Relaxed structures: Ge4SSe3

In Ge4SSe3, every Ge atom was replaced by Cd, Sn or Pb. Each began in the structure of Ge4SSe3, and the atoms and the lattice relaxed within its symmetry.

Ge4SSe3 (Pmmm), unstable to distortion according to a learned potential, relaxed in r2SCAN (our DFT code):
{"group": "Pmmm", "cell": {"a": 3.934, "b": 5.571, "c": 7.871}, "sites": [["Ge", "1a", 0, 0, 0], ["Ge", "1c", 0, 0, 0.5], ["Ge", "2t", 0.5, 0.5, 0.2417], ["S", "1e", 0, 0.5, 0], ["Se", "1g", 0, 0.5, 0.5], ["Se", "2s", 0.5, 0, 0.249]]}

Ge4SSe3 (Pmmm), unstable to distortion according to a learned potential, relaxed in PBE (VASP):
{"group": "Pmmm", "cell": {"a": 3.964, "b": 5.615, "c": 7.931}, "sites": [["Ge", "1a", 0, 0, 0], ["Ge", "1c", 0, 0, 0.5], ["Ge", "2t", 0.5, 0.5, 0.2413], ["S", "1e", 0, 0.5, 0], ["Se", "1g", 0, 0.5, 0.5], ["Se", "2s", 0.5, 0, 0.2491]]}

Ge4SSe3 (Pmmm), unstable to distortion according to a learned potential, relaxed in SCAN (VASP):
{"group": "Pmmm", "cell": {"a": 3.929, "b": 5.568, "c": 7.868}, "sites": [["Ge", "1a", 0, 0, 0], ["Ge", "1c", 0, 0, 0.5], ["Ge", "2t", 0.5, 0.5, 0.2418], ["S", "1e", 0, 0.5, 0], ["Se", "1g", 0, 0.5, 0.5], ["Se", "2s", 0.5, 0, 0.2491]]}

Cd4SSe3 (Pmmm), relaxed in r2SCAN (our DFT code):
{"group": "Pmmm", "cell": {"a": 3.978, "b": 5.632, "c": 7.964}, "sites": [["Cd", "1a", 0, 0, 0], ["Cd", "1c", 0, 0, 0.5], ["Cd", "2t", 0.5, 0.5, 0.2402], ["S", "1e", 0, 0.5, 0], ["Se", "1g", 0, 0.5, 0.5], ["Se", "2s", 0.5, 0, 0.2473]]}

Cd4SSe3 (Pmmm), relaxed in PBE (VASP):
{"group": "Pmmm", "cell": {"a": 4.016, "b": 5.694, "c": 8.051}, "sites": [["Cd", "1a", 0, 0, 0], ["Cd", "1c", 0, 0, 0.5], ["Cd", "2t", 0.5, 0.5, 0.2395], ["S", "1e", 0, 0.5, 0], ["Se", "1g", 0, 0.5, 0.5], ["Se", "2s", 0.5, 0, 0.2472]]}

Sn4SSe3 (Pmmm), relaxed in r2SCAN (our DFT code):
{"group": "Pmmm", "cell": {"a": 4.219, "b": 5.976, "c": 8.44}, "sites": [["S", "1e", 0, 0.5, 0], ["Se", "1g", 0, 0.5, 0.5], ["Se", "2s", 0.5, 0, 0.2492], ["Sn", "1a", 0, 0, 0], ["Sn", "1c", 0, 0, 0.5], ["Sn", "2t", 0.5, 0.5, 0.242]]}

Sn4SSe3 (Pmmm), relaxed in PBE (VASP):
{"group": "Pmmm", "cell": {"a": 4.247, "b": 6.016, "c": 8.498}, "sites": [["S", "1e", 0, 0.5, 0], ["Se", "1g", 0, 0.5, 0.5], ["Se", "2s", 0.5, 0, 0.2492], ["Sn", "1a", 0, 0, 0], ["Sn", "1c", 0, 0, 0.5], ["Sn", "2t", 0.5, 0.5, 0.2417]]}

Pb4SSe3 (Pmmm), relaxed in r2SCAN (our DFT code):
{"group": "Pmmm", "cell": {"a": 4.331, "b": 6.133, "c": 8.667}, "sites": [["Pb", "1a", 0, 0, 0], ["Pb", "1c", 0, 0, 0.5], ["Pb", "2t", 0.5, 0.5, 0.2423], ["S", "1e", 0, 0.5, 0], ["Se", "1g", 0, 0.5, 0.5], ["Se", "2s", 0.5, 0, 0.2491]]}

Pb4SSe3 (Pmmm), relaxed in PBE (VASP):
{"group": "Pmmm", "cell": {"a": 4.357, "b": 6.171, "c": 8.721}, "sites": [["Pb", "1a", 0, 0, 0], ["Pb", "1c", 0, 0, 0.5], ["Pb", "2t", 0.5, 0.5, 0.2421], ["S", "1e", 0, 0.5, 0], ["Se", "1g", 0, 0.5, 0.5], ["Se", "2s", 0.5, 0, 0.2491]]}

Pb4SSe3 (Pmmm), relaxed in SCAN (VASP):
{"group": "Pmmm", "cell": {"a": 4.308, "b": 6.105, "c": 8.631}, "sites": [["Pb", "1a", 0, 0, 0], ["Pb", "1c", 0, 0, 0.5], ["Pb", "2t", 0.5, 0.5, 0.2422], ["S", "1e", 0, 0.5, 0], ["Se", "1g", 0, 0.5, 0.5], ["Se", "2s", 0.5, 0, 0.2492]]}

Sn4SSe3 (Pmmm), held on the lattice of Ge4SSe3, relaxed in r2SCAN (our DFT code):
{"group": "Pmmm", "cell": {"a": 3.935, "b": 5.568, "c": 7.873}, "sites": [["S", "1e", 0, 0.5, 0], ["Se", "1g", 0, 0.5, 0.5], ["Se", "2s", 0.5, 0, 0.2499], ["Sn", "1a", 0, 0, 0], ["Sn", "1c", 0, 0, 0.5], ["Sn", "2t", 0.5, 0.5, 0.2414]]}

Sn4SSe3 (Pmmm), held on the lattice of Ge4SSe3, relaxed in PBE (VASP):
{"group": "Pmmm", "cell": {"a": 3.965, "b": 5.612, "c": 7.932}, "sites": [["S", "1e", 0, 0.5, 0], ["Se", "1g", 0, 0.5, 0.5], ["Se", "2s", 0.5, 0, 0.2499], ["Sn", "1a", 0, 0, 0], ["Sn", "1c", 0, 0, 0.5], ["Sn", "2t", 0.5, 0.5, 0.2411]]}
